Relaxed structures: LaPt2Ga2

Superlattices of LaPt2Ga2 and YPt2Ga2 were built with (001) interfaces. Each has n planes of La and then n of Y, and n was varied. Each stands free: its atoms and lattice relaxed, so the two kinds of layer share one in-plane lattice. The two pure crystals are given unstrained, in the same structure.

LaYPt4Ga4 (P4mm), 1 + 1 superlattice, relaxed in r2SCAN (VASP):
{"group": "P4mm", "cell": {"a": 4.202, "c": 10.665}, "sites": [["Ga", "1a", 0, 0, 0.1358], ["Ga", "1b", 0.5, 0.5, 0.8702], ["Ga", "2c", 0, 0.5, 0.4952], ["La", "1a", 0, 0, 0.7437], ["Pt", "1a", 0, 0, 0.363], ["Pt", "1b", 0.5, 0.5, 0.6337], ["Pt", "2c", 0, 0.5, 0.0042], ["Y", "1b", 0.5, 0.5, 0.2548]]}

LaYPt4Ga4 (P4mm), 1 + 1 superlattice, relaxed in PBEsol (VASP):
{"group": "P4mm", "cell": {"a": 4.154, "c": 10.693}, "sites": [["Ga", "1a", 0, 0, 0.1368], ["Ga", "1b", 0.5, 0.5, 0.8689], ["Ga", "2c", 0, 0.5, 0.4959], ["La", "1a", 0, 0, 0.7442], ["Pt", "1a", 0, 0, 0.3626], ["Pt", "1b", 0.5, 0.5, 0.6351], ["Pt", "2c", 0, 0.5, 0.004], ["Y", "1b", 0.5, 0.5, 0.2527]]}

LaYPt4Ga4 (P4/nmm), 2 + 2 superlattice, relaxed in PBEsol (VASP):
{"group": "P4/nmm", "origin": 2, "cell": {"a": 4.152, "c": 21.41}, "sites": [["Ga", "2a", 0.25, 0.75, 0], ["Ga", "2b", 0.25, 0.75, 0.5], ["Ga", "2c", 0.25, 0.25, 0.3135], ["Ga", "2c", 0.25, 0.25, 0.8204], ["La", "2c", 0.25, 0.25, 0.6245], ["Pt", "2c", 0.25, 0.25, 0.4304], ["Pt", "2c", 0.25, 0.25, 0.9331], ["Pt", "4f", 0.25, 0.75, 0.2459], ["Y", "2c", 0.25, 0.25, 0.1211]]}

YPt2Ga2 (P4/nmm), relaxed in PBEsol (VASP):
{"group": "P4/nmm", "origin": 2, "cell": {"a": 4.083, "c": 10.761}, "sites": [["Ga", "2b", 0.25, 0.75, 0.5], ["Ga", "2c", 0.25, 0.25, 0.1354], ["Pt", "2a", 0.25, 0.75, 0], ["Pt", "2c", 0.25, 0.25, 0.3609], ["Y", "2c", 0.25, 0.25, 0.7481]]}
